Relaxed structures: ScV2B6

Films of ScV2B6 with (10-10) faces were cut to different thicknesses. Each has the bulk's composition, and bare surfaces. Indices refer to the conventional cell of the ordered crystal (P6/mmm). On the hexagonal axes of the simpler crystal in which Sc and V aren't told apart, (10-10) is of the type {11-20}. The in-plane lattice was held at the bulk's, and all atoms relaxed.

ScV2B6 (P6/mmm), relaxed in r2SCAN+D3(BJ)-ATM:
{"group": "P6/mmm", "cell": {"a": 5.227, "c": 3.169}, "sites": [["B", "6k", 0, 0.3379, 0.5], ["Sc", "1a", 0, 0, 0], ["V", "2c", "1/3", "2/3", 0]]}

The (10-10) surface of ScV2B6 (P6/mmm), 4.5 Å film, relaxed in r2SCAN:
9
Lattice="3.181 0 0 0 5.2389 0 0 0 16.0565" pbc="T T F"
B 1.591 1.711 6.505
B 1.591 3.528 6.505
V 0 0 6.603
B 1.591 0.841 8.028
Sc 0 2.619 8.028
B 1.591 4.398 8.028
V 0 0 9.453
B 1.591 1.711 9.551
B 1.591 3.528 9.551

The (10-10) surface of ScV2B6 (P6/mmm), 4.5 Å film, relaxed in PBEsol:
9
Lattice="3.1422 0 0 0 5.2266 0 0 0 16.0565" pbc="T T F"
B 1.571 1.709 6.509
B 1.571 3.518 6.509
V 0 0 6.614
B 1.571 0.84 8.028
Sc 0 2.613 8.028
B 1.571 4.387 8.028
V 0 0 9.443
B 1.571 1.709 9.548
B 1.571 3.518 9.548

The (10-10) surface of ScV2B6 (P6/mmm), 4.5 Å film, relaxed in r2SCAN+D3(BJ)-ATM:
9
Lattice="3.1687 0 0 0 5.2269 0 0 0 16.0565" pbc="T T F"
B 1.584 1.706 6.504
B 1.584 3.521 6.504
V 0 0 6.602
B 1.584 0.839 8.028
Sc 0 2.613 8.028
B 1.584 4.388 8.028
V 0 0 9.455
B 1.584 1.706 9.553
B 1.584 3.521 9.553

The (10-10) surface of ScV2B6 (P6/mmm), 9.1 Å film, relaxed in r2SCAN:
18
Lattice="3.181 0 0 0 5.2389 0 0 0 20.5825" pbc="T T F"
B 1.591 1.707 6.478
B 1.591 3.532 6.478
V 0 0 6.624
B 1.591 0.848 8.009
Sc 0 2.619 7.963
B 1.591 4.391 8.009
B 1.591 1.733 9.548
B 1.591 3.506 9.548
V 0 0 9.555
B 1.591 0.886 11.035
V 0 2.619 11.028
B 1.591 4.352 11.035
Sc 0 0 12.62
B 1.591 1.771 12.574
B 1.591 3.468 12.574
V 0 2.619 13.959
B 1.591 0.913 14.105
B 1.591 4.326 14.105

The (10-10) surface of ScV2B6 (P6/mmm), 9.1 Å film, relaxed in PBEsol:
18
Lattice="3.1422 0 0 0 5.2266 0 0 0 20.5825" pbc="T T F"
B 1.571 1.704 6.489
B 1.571 3.523 6.489
V 0 0 6.638
B 1.571 0.847 8.016
Sc 0 2.613 7.976
B 1.571 4.379 8.016
B 1.571 1.729 9.549
B 1.571 3.497 9.549
V 0 0 9.555
B 1.571 0.884 11.034
V 0 2.613 11.027
B 1.571 4.343 11.034
Sc 0 0 12.607
B 1.571 1.766 12.567
B 1.571 3.461 12.567
V 0 2.613 13.945
B 1.571 0.91 14.094
B 1.571 4.317 14.094

The (10-10) surface of ScV2B6 (P6/mmm), 9.1 Å film, relaxed in r2SCAN+D3(BJ)-ATM:
18
Lattice="3.1687 0 0 0 5.2269 0 0 0 20.5825" pbc="T T F"
B 1.584 1.702 6.482
B 1.584 3.525 6.482
V 0 0 6.628
B 1.584 0.846 8.014
Sc 0 2.613 7.969
B 1.584 4.381 8.014
B 1.584 1.729 9.549
B 1.584 3.498 9.549
V 0 0 9.557
B 1.584 0.884 11.033
V 0 2.613 11.026
B 1.584 4.343 11.033
Sc 0 0 12.614
B 1.584 1.767 12.569
B 1.584 3.46 12.569
V 0 2.613 13.954
B 1.584 0.912 14.1
B 1.584 4.315 14.1

The (10-10) surface of ScV2B6 (P6/mmm), 13.6 Å film, relaxed in r2SCAN:
27
Lattice="3.181 0 0 0 5.2389 0 0 0 25.1085" pbc="T T F"
B 1.591 1.707 6.467
B 1.591 3.531 6.467
V 0 0 6.615
B 1.591 0.849 8
Sc 0 2.619 7.96
B 1.591 4.39 8
V 0 0 9.547
B 1.591 1.736 9.54
B 1.591 3.503 9.54
B 1.591 0.887 11.019
V 0 2.619 11.047
B 1.591 4.352 11.019
Sc 0 0 12.554
B 1.591 1.77 12.554
B 1.591 3.469 12.554
B 1.591 0.887 14.089
V 0 2.619 14.062
B 1.591 4.352 14.089
V 0 0 15.561
B 1.591 1.736 15.569
B 1.591 3.503 15.569
B 1.591 0.849 17.108
Sc 0 2.619 17.148
B 1.591 4.39 17.108
V 0 0 18.493
B 1.591 1.707 18.641
B 1.591 3.531 18.641

The (10-10) surface of ScV2B6 (P6/mmm), 13.6 Å film, relaxed in PBEsol:
27
Lattice="3.1422 0 0 0 5.2266 0 0 0 25.1085" pbc="T T F"
B 1.571 1.705 6.484
B 1.571 3.522 6.484
V 0 0 6.635
B 1.571 0.848 8.013
Sc 0 2.613 7.979
B 1.571 4.378 8.013
B 1.571 1.732 9.547
B 1.571 3.495 9.547
V 0 0 9.553
B 1.571 0.884 11.024
V 0 2.613 11.05
B 1.571 4.343 11.024
Sc 0 0 12.554
B 1.571 1.764 12.554
B 1.571 3.462 12.554
B 1.571 0.884 14.085
V 0 2.613 14.059
B 1.571 4.343 14.085
V 0 0 15.555
B 1.571 1.732 15.562
B 1.571 3.495 15.562
B 1.571 0.848 17.096
Sc 0 2.613 17.13
B 1.571 4.378 17.096
V 0 0 18.474
B 1.571 1.705 18.624
B 1.571 3.522 18.624

The (10-10) surface of ScV2B6 (P6/mmm), 13.6 Å film, relaxed in r2SCAN+D3(BJ)-ATM:
27
Lattice="3.1687 0 0 0 5.2269 0 0 0 25.1085" pbc="T T F"
B 1.584 1.703 6.477
B 1.584 3.524 6.477
V 0 0 6.625
B 1.584 0.847 8.011
Sc 0 2.613 7.971
B 1.584 4.379 8.011
B 1.584 1.732 9.547
B 1.584 3.495 9.547
V 0 0 9.555
B 1.584 0.885 11.023
B 1.584 4.342 11.023
V 0 2.613 11.05
Sc 0 0 12.554
B 1.584 1.765 12.554
B 1.584 3.461 12.554
B 1.584 0.885 14.086
V 0 2.613 14.058
B 1.584 4.342 14.086
V 0 0 15.554
B 1.584 1.732 15.562
B 1.584 3.495 15.562
B 1.584 0.847 17.098
Sc 0 2.613 17.137
B 1.584 4.379 17.098
V 0 0 18.484
B 1.584 1.703 18.632
B 1.584 3.524 18.632

The (10-10) surface of ScV2B6 (P6/mmm), 18.1 Å film, relaxed in r2SCAN:
36
Lattice="3.181 0 0 0 5.2389 0 0 0 29.6345" pbc="T T F"
B 1.591 1.709 6.46
B 1.591 3.53 6.46
V 0 0 6.61
B 1.591 0.849 7.993
Sc 0 2.619 7.955
B 1.591 4.39 7.993
V 0 0 9.543
B 1.591 1.737 9.532
B 1.591 3.502 9.532
B 1.591 0.887 11.012
V 0 2.619 11.038
B 1.591 4.352 11.012
B 1.591 1.77 12.547
B 1.591 3.469 12.547
Sc 0 0 12.551
B 1.591 0.885 14.081
V 0 2.619 14.056
B 1.591 4.354 14.081
V 0 0 15.578
B 1.591 1.735 15.553
B 1.591 3.504 15.553
B 1.591 0.849 17.088
Sc 0 2.619 17.083
B 1.591 4.39 17.088
V 0 0 18.597
B 1.591 1.733 18.622
B 1.591 3.506 18.622
B 1.591 0.883 20.102
V 0 2.619 20.091
B 1.591 4.356 20.102
B 1.591 1.77 21.642
B 1.591 3.469 21.642
Sc 0 0 21.679
V 0 2.619 23.025
B 1.591 0.911 23.175
B 1.591 4.328 23.175

The (10-10) surface of ScV2B6 (P6/mmm), 18.1 Å film, relaxed in PBEsol:
36
Lattice="3.1422 0 0 0 5.2266 0 0 0 29.6345" pbc="T T F"
B 1.571 1.706 6.483
B 1.571 3.52 6.483
V 0 0 6.635
B 1.571 0.848 8.011
Sc 0 2.613 7.98
B 1.571 4.378 8.011
B 1.571 1.732 9.545
B 1.571 3.494 9.545
V 0 0 9.555
B 1.571 0.884 11.023
V 0 2.613 11.047
B 1.571 4.342 11.023
Sc 0 0 12.557
B 1.571 1.765 12.553
B 1.571 3.462 12.553
B 1.571 0.882 14.082
V 0 2.613 14.058
B 1.571 4.345 14.082
V 0 0 15.576
B 1.571 1.731 15.552
B 1.571 3.495 15.552
B 1.571 0.848 17.082
Sc 0 2.613 17.077
B 1.571 4.378 17.082
V 0 0 18.587
B 1.571 1.729 18.612
B 1.571 3.497 18.612
B 1.571 0.881 20.089
V 0 2.613 20.08
B 1.571 4.346 20.089
B 1.571 1.765 21.623
B 1.571 3.462 21.623
Sc 0 0 21.655
V 0 2.613 22.999
B 1.571 0.907 23.151
B 1.571 4.32 23.151

The (10-10) surface of ScV2B6 (P6/mmm), 18.1 Å film, relaxed in r2SCAN+D3(BJ)-ATM:
36
Lattice="3.1687 0 0 0 5.2269 0 0 0 29.6345" pbc="T T F"
B 1.584 1.704 6.475
B 1.584 3.523 6.475
V 0 0 6.625
B 1.584 0.847 8.008
Sc 0 2.613 7.972
B 1.584 4.379 8.008
B 1.584 1.733 9.544
B 1.584 3.494 9.544
V 0 0 9.556
B 1.584 0.885 11.021
V 0 2.613 11.047
B 1.584 4.342 11.021
Sc 0 0 12.556
B 1.584 1.766 12.552
B 1.584 3.461 12.552
B 1.584 0.883 14.083
V 0 2.613 14.058
B 1.584 4.344 14.083
V 0 0 15.576
B 1.584 1.731 15.552
B 1.584 3.496 15.552
B 1.584 0.848 17.083
Sc 0 2.613 17.078
B 1.584 4.379 17.083
V 0 0 18.588
B 1.584 1.729 18.614
B 1.584 3.498 18.614
B 1.584 0.881 20.09
V 0 2.613 20.079
B 1.584 4.346 20.09
B 1.584 1.766 21.626
B 1.584 3.461 21.626
Sc 0 0 21.663
V 0 2.613 23.01
B 1.584 0.909 23.16
B 1.584 4.318 23.16
